Relaxed structures: KRbSn2O3

Biaxial strain was applied to KRbSn2O3 in the (0001) plane. Positive strain is tensile. Indices refer to the conventional cell of the ordered crystal (R-3m). The atoms and the rest of the lattice relaxed, so that the only stress is the imposed one.

KRbSn2O3 (R-3m), -0.8% biaxial strain in the (0001) plane, relaxed in LDA (VASP):
{"group": "R-3m", "cell": {"a": 5.9, "c": 14.296}, "sites": [["K", "3b", 0, 0, 0.5], ["O", "9d", 0, 0.5, 0.5], ["Rb", "3a", 0, 0, 0], ["Sn", "6c", 0, 0, 0.2431]]}

KRbSn2O3 (R-3m), +0.8% biaxial strain in the (0001) plane, relaxed in LDA (VASP):
{"group": "R-3m", "cell": {"a": 5.996, "c": 14.239}, "sites": [["K", "3b", 0, 0, 0.5], ["O", "9d", 0, 0.5, 0.5], ["Rb", "3a", 0, 0, 0], ["Sn", "6c", 0, 0, 0.2419]]}

KRbSn2O3 (R-3m), +1.6% biaxial strain in the (0001) plane, relaxed in LDA (VASP):
{"group": "R-3m", "cell": {"a": 6.043, "c": 14.21}, "sites": [["K", "3b", 0, 0, 0.5], ["O", "9d", 0, 0.5, 0.5], ["Rb", "3a", 0, 0, 0], ["Sn", "6c", 0, 0, 0.2413]]}

KRbSn2O3 (R-3m), +1.6% biaxial strain in the (0001) plane, other dimensions held, relaxed in LDA (VASP):
{"group": "R-3m", "cell": {"a": 6.043, "c": 14.266}, "sites": [["K", "3b", 0, 0, 0.5], ["O", "9d", 0, 0.5, 0.5], ["Rb", "3a", 0, 0, 0], ["Sn", "6c", 0, 0, 0.241]]}
